Relaxed structures: CaZn3O4

Films of CaZn3O4 with (010) faces were cut to different thicknesses. Each has the bulk's composition, and bare surfaces. Indices refer to the conventional cell of the ordered crystal (Amm2). The in-plane lattice was held at the bulk's, and all atoms relaxed.

CaZn3O4 (Amm2), relaxed in WC (SIESTA):
{"group": "Amm2", "cell": {"a": 3.379, "b": 7.855, "c": 8.225}, "sites": [["Ca", "2b", 0.5, 0, 0.8146], ["O", "2a", 0, 0, 0.3129], ["O", "2a", 0, 0, 0.6592], ["O", "4e", 0.5, 0.1908, 0.0174], ["Zn", "2b", 0.5, 0, 0.1862], ["Zn", "4d", 0, 0.1804, 0.4961]]}

The (010) surface of CaZn3O4 (Amm2), 3.9 Å film, relaxed in r2SCAN (VASP) (doubtful: the cells may differ in a second way, such as a distortion that only some of them made, so their differences needn't come from the stated change):
8
Lattice="8.2558 0 0 0 3.3817 0 0 0 16.0083" pbc="T T F"
O 3.862 1.691 6.606
Zn 0.155 0 6.662
O 1.52 0 8.004
O 7.033 0 8.004
Zn 2.653 1.691 8.004
Ca 5.526 1.691 8.004
Zn 0.155 0 9.347
O 3.862 1.691 9.402

The (010) surface of CaZn3O4 (Amm2), 3.9 Å film, relaxed in PBEsol (GPAW) (doubtful: the cells may differ in a second way, such as a distortion that only some of them made, so their differences needn't come from the stated change):
8
Lattice="8.2261 0 0 0 3.3642 0 0 0 16.0083" pbc="T T F"
O 3.854 1.682 6.602
Zn 0.151 0 6.672
O 1.522 0 8.004
O 6.991 0 8.004
Zn 2.656 1.682 8.004
Ca 5.5 1.682 8.004
Zn 0.151 0 9.337
O 3.854 1.682 9.407

The (010) surface of CaZn3O4 (Amm2), 3.9 Å film, relaxed in WC (SIESTA) (doubtful: the cells may differ in a second way, such as a distortion that only some of them made, so their differences needn't come from the stated change):
8
Lattice="8.2252 0 0 0 3.3792 0 0 0 16.0083" pbc="T T F"
O 3.868 1.69 6.575
Zn 0.146 0 6.657
O 1.519 0 8.004
O 6.98 0 8.004
Zn 2.649 1.69 8.004
Ca 5.5 1.69 8.004
Zn 0.146 0 9.352
O 3.868 1.69 9.433

The (010) surface of CaZn3O4 (Amm2), 7.8 Å film, relaxed in r2SCAN (VASP) (doubtful: the cell's symmetry or starting geometry may have kept it from a lower structure):
16
Lattice="8.2558 0 0 0 3.3817 0 0 0 19.9269" pbc="T T F"
O 3.65 1.691 6.522
Zn 0.453 0 6.868
Ca 5.5 1.691 7.623
O 7.02 0 7.687
Zn 2.619 1.691 8.066
O 1.595 0 8.371
Zn 8.141 0 9.491
O 4.045 1.691 9.509
Zn 4.013 0 10.436
O 8.173 1.691 10.418
O 5.723 0 11.556
Zn 6.747 1.691 11.861
O 2.892 0 12.24
Ca 1.372 1.691 12.304
Zn 4.581 0 13.059
O 7.778 1.691 13.405

The (010) surface of CaZn3O4 (Amm2), 7.8 Å film, relaxed in PBEsol (GPAW) (doubtful: the cell's symmetry or starting geometry may have kept it from a lower structure):
16
Lattice="8.2261 0 0 0 3.3642 0 0 0 19.9269" pbc="T T F"
O 3.67 1.682 6.522
Zn 0.431 0 6.888
O 6.978 0 7.712
Ca 5.483 1.682 7.66
Zn 2.614 1.682 8.037
O 1.595 0 8.371
Zn 8.11 0 9.496
O 4.023 1.682 9.503
Zn 3.997 0 10.431
O 8.136 1.682 10.424
O 5.708 0 11.555
Zn 6.727 1.682 11.89
O 2.865 0 12.215
Ca 1.369 1.682 12.267
Zn 4.544 0 13.039
O 7.783 1.682 13.404

The (010) surface of CaZn3O4 (Amm2), 7.8 Å film, relaxed in WC (SIESTA) (doubtful: the cell's symmetry or starting geometry may have kept it from a lower structure):
16
Lattice="8.2252 0 0 0 3.3792 0 0 0 19.9269" pbc="T T F"
O 3.652 1.69 6.517
Zn 0.461 0 6.859
O 6.981 0 7.698
Ca 5.491 1.69 7.654
Zn 2.602 1.69 8.069
O 1.585 0 8.398
Zn 8.085 0 9.494
O 4.045 1.69 9.489
Zn 3.972 0 10.433
O 8.157 1.69 10.438
O 5.697 0 11.529
Zn 6.714 1.69 11.858
O 2.869 0 12.229
Ca 1.379 1.69 12.273
Zn 4.573 0 13.068
O 7.765 1.69 13.41

The (010) surface of CaZn3O4 (Amm2), 11.8 Å film, relaxed in r2SCAN (VASP) (doubtful: the cells may differ in a second way, such as a distortion that only some of them made, so their differences needn't come from the stated change):
24
Lattice="8.2558 0 0 0 3.3817 0 0 0 23.8455" pbc="T T F"
O 1.803 1.691 6.637
Zn 0.969 0 6.81
O 7.479 0 7.724
Zn 2.651 1.691 8.393
Ca 6.288 1.691 8.361
O 1.989 0 9.195
O 4.348 1.691 9.39
Zn 0.126 0 9.531
O 7.752 1.691 10.364
Zn 3.998 0 10.452
O 2.717 0 11.923
O 5.491 0 11.923
Ca 1.373 1.691 11.923
Zn 6.429 1.691 11.923
Zn 3.998 0 13.394
O 7.752 1.691 13.482
Zn 0.126 0 14.314
O 4.348 1.691 14.455
O 1.989 0 14.651
Zn 2.651 1.691 15.453
Ca 6.288 1.691 15.485
O 7.479 0 16.122
Zn 0.969 0 17.036
O 1.803 1.691 17.209

The (010) surface of CaZn3O4 (Amm2), 11.8 Å film, relaxed in PBEsol (GPAW) (doubtful: the cells may differ in a second way, such as a distortion that only some of them made, so their differences needn't come from the stated change):
24
Lattice="8.2261 0 0 0 3.3642 0 0 0 23.8455" pbc="T T F"
O 1.805 1.682 6.637
Zn 0.969 0 6.84
O 7.448 0 7.744
Zn 2.647 1.682 8.389
Ca 6.277 1.682 8.397
O 1.992 0 9.207
O 4.332 1.682 9.389
Zn 0.134 0 9.54
Zn 3.968 0 10.45
O 7.723 1.682 10.376
O 2.694 0 11.923
O 5.454 0 11.923
Ca 1.361 1.682 11.923
Zn 6.392 1.682 11.923
Zn 3.968 0 13.396
O 7.723 1.682 13.47
Zn 0.134 0 14.305
O 4.332 1.682 14.457
O 1.992 0 14.638
Ca 6.277 1.682 15.448
Zn 2.647 1.682 15.457
O 7.448 0 16.102
Zn 0.969 0 17.005
O 1.805 1.682 17.209

The (010) surface of CaZn3O4 (Amm2), 11.8 Å film, relaxed in WC (SIESTA) (doubtful: the cells may differ in a second way, such as a distortion that only some of them made, so their differences needn't come from the stated change):
24
Lattice="8.2252 0 0 0 3.3792 0 0 0 23.8455" pbc="T T F"
O 1.819 1.69 6.607
Zn 0.961 0 6.835
O 7.434 0 7.749
Zn 2.648 1.69 8.379
Ca 6.271 1.69 8.39
O 2.006 0 9.202
O 4.341 1.69 9.388
Zn 0.139 0 9.549
Zn 3.964 0 10.446
O 7.725 1.69 10.379
O 2.673 0 11.923
O 5.44 0 11.923
Ca 1.366 1.69 11.923
Zn 6.383 1.69 11.923
Zn 3.964 0 13.4
O 7.725 1.69 13.466
Zn 0.139 0 14.297
O 4.341 1.69 14.457
O 2.006 0 14.643
Zn 2.648 1.69 15.467
Ca 6.271 1.69 15.455
O 7.434 0 16.097
Zn 0.961 0 17.011
O 1.819 1.69 17.239
